Relaxed structures: TbTiSi

One point defect at a time was put into TbTiSi: Si-on-Ti antisite; Tb vacancy. The perfect cell has 24 atoms. Its lattice was held, and the atoms relaxed.

TbTiSi (P4/nmm), spin-polarized, relaxed in PBEsol:
{"group": "P4/nmm", "origin": 2, "cell": {"a": 3.974, "c": 7.465}, "sites": [["Si", "2c", 0.25, 0.25, 0.7633], ["Tb", "2c", 0.25, 0.25, 0.3497], ["Ti", "2a", 0.25, 0.75, 0]]}

A neutral Si-on-Ti antisite in TbTiSi (P4/nmm), 24-atom cell, spin-polarized, relaxed in PBEsol:
{"group": "I-4m2", "cell": {"a": 7.947, "c": 14.93}, "sites": [["Si", "2a", 0, 0, 0], ["Si", "8i", 0, 0.2534, 0.6122], ["Si", "8i", 0, 0.2545, 0.1248], ["Tb", "8i", 0, 0.2447, 0.3263], ["Tb", "8i", 0, 0.251, 0.8254], ["Ti", "2b", 0, 0, 0.5], ["Ti", "4f", 0, 0.5, 0.0051], ["Ti", "8g", 0.2347, 0.2347, 0]]}
